Crystal record: TiNbSiGe (Pmmn)

The starting structure is that of TiSi (Pmm2), with 1/2 of the Ti replaced by Nb and 1/2 of the Si replaced by Ge in one ordered arrangement.

PBE: plane-wave DFT (GPAW), gave the structure
PET-OMat-S: machine-learned potential, relaxed for itself

Computing times, on virtual CPUs of a shared server
Method | k-points | One run
PBE (GPAW) | 8×11×5 | 3.6 min on 4 CPUs
PET-OMat-S | n/a | under 1 s on 1 CPU
One run is the wall time to compute the 8-atom cell from scratch, at fixed geometry with those k-points, plus any analysis of its bands, orbitals and charges, which differs between methods.

The density of states is a broadened average over interpolated bands, and can be 20% or more from the value at the Fermi level itself.

The crystal is orthorhombic (Pmmn). Its primitive cell in JSON:
{"lattice_angstrom": [[4.6474, 0.0, 0.0001], [0.0, 3.6222, 0.0], [-0.0002, 0.0, 7.5814]], "species": ["Si", "Si", "Ti", "Ti", "Ge", "Ge", "Nb", "Nb"], "fractional": [[0.4492, 0.0, 0.255], [0.9492, 0.5, 0.245], [0.4492, 0.5, 0.4912], [0.9492, 0.0, 0.0088], [0.4492, 0.0, 0.7449], [0.9492, 0.5, 0.7551], [0.9492, 0.0, 0.4912], [0.4492, 0.5, 0.0088]]}

At 0 K, PET-OMat-S finds no imaginary vibration in a supercell of 32 atoms.

Method | Formation energy (eV/atom) | Volume per atom (Å³) | Bulk modulus (GPa) | Density of states within 0.4 eV of E_F (states/eV per atom)
PBE | −0.418 | 15.95 | n/a | 0.52
PET-OMat-S | −0.407 | 16.04 | 140 | n/a

It has no band gap in PBE, and the states at the Fermi level are mainly Ti d and Nb d.